Relaxed structures: TiCuB

Biaxial strain was applied to TiCuB in the (0001) plane. Positive strain is tensile. Indices refer to the conventional cell of the ordered crystal (P-3m1). The atoms and the rest of the lattice relaxed, so that the only stress is the imposed one.

TiCuB (P-3m1), -3% biaxial strain in the (0001) plane, relaxed in r2SCAN (VASP):
{"group": "P-3m1", "cell": {"a": 2.896, "c": 9.244}, "sites": [["B", "2d", "1/3", "2/3", 0.9989], ["Cu", "2d", "1/3", "2/3", 0.3994], ["Ti", "2c", 0, 0, 0.1741]]}

TiCuB (P-3m1), -3% biaxial strain in the (0001) plane, relaxed in PBEsol (VASP):
{"group": "P-3m1", "cell": {"a": 2.879, "c": 9.185}, "sites": [["B", "2d", "1/3", "2/3", 0.9991], ["Cu", "2d", "1/3", "2/3", 0.3989], ["Ti", "2c", 0, 0, 0.1734]]}

TiCuB (P-3m1), -1.5% biaxial strain in the (0001) plane, relaxed in r2SCAN (VASP):
{"group": "P-3m1", "cell": {"a": 2.941, "c": 9.109}, "sites": [["B", "2d", "1/3", "2/3", 0.9988], ["Cu", "2d", "1/3", "2/3", 0.4006], ["Ti", "2c", 0, 0, 0.1749]]}

TiCuB (P-3m1), -1.5% biaxial strain in the (0001) plane, relaxed in PBEsol (VASP):
{"group": "P-3m1", "cell": {"a": 2.923, "c": 9.058}, "sites": [["B", "2d", "1/3", "2/3", 0.9991], ["Cu", "2d", "1/3", "2/3", 0.4], ["Ti", "2c", 0, 0, 0.1742]]}

TiCuB (P-3m1), +1.5% biaxial strain in the (0001) plane, relaxed in r2SCAN (VASP):
{"group": "P-3m1", "cell": {"a": 3.031, "c": 8.886}, "sites": [["B", "2d", "1/3", "2/3", 0.9986], ["Cu", "2d", "1/3", "2/3", 0.4028], ["Ti", "2c", 0, 0, 0.1764]]}

TiCuB (P-3m1), +1.5% biaxial strain in the (0001) plane, relaxed in PBEsol (VASP):
{"group": "P-3m1", "cell": {"a": 3.012, "c": 8.834}, "sites": [["B", "2d", "1/3", "2/3", 0.999], ["Cu", "2d", "1/3", "2/3", 0.402], ["Ti", "2c", 0, 0, 0.1758]]}

TiCuB (P-3m1), +3% biaxial strain in the (0001) plane, relaxed in r2SCAN (VASP):
{"group": "P-3m1", "cell": {"a": 3.075, "c": 8.776}, "sites": [["B", "2d", "1/3", "2/3", 0.9985], ["Cu", "2d", "1/3", "2/3", 0.404], ["Ti", "2c", 0, 0, 0.1772]]}

TiCuB (P-3m1), +3% biaxial strain in the (0001) plane, relaxed in PBEsol (VASP):
{"group": "P-3m1", "cell": {"a": 3.057, "c": 8.727}, "sites": [["B", "2d", "1/3", "2/3", 0.9989], ["Cu", "2d", "1/3", "2/3", 0.4031], ["Ti", "2c", 0, 0, 0.1766]]}

TiCuB (P-3m1), +3% biaxial strain in the (0001) plane, other dimensions held, relaxed in r2SCAN (VASP):
{"group": "P-3m1", "cell": {"a": 3.075, "c": 8.992}, "sites": [["B", "2d", "1/3", "2/3", 0.9985], ["Cu", "2d", "1/3", "2/3", 0.4023], ["Ti", "2c", 0, 0, 0.1747]]}

TiCuB (P-3m1), +3% biaxial strain in the (0001) plane, other dimensions held, relaxed in PBEsol (VASP):
{"group": "P-3m1", "cell": {"a": 3.057, "c": 8.943}, "sites": [["B", "2d", "1/3", "2/3", 0.9989], ["Cu", "2d", "1/3", "2/3", 0.4014], ["Ti", "2c", 0, 0, 0.1741]]}
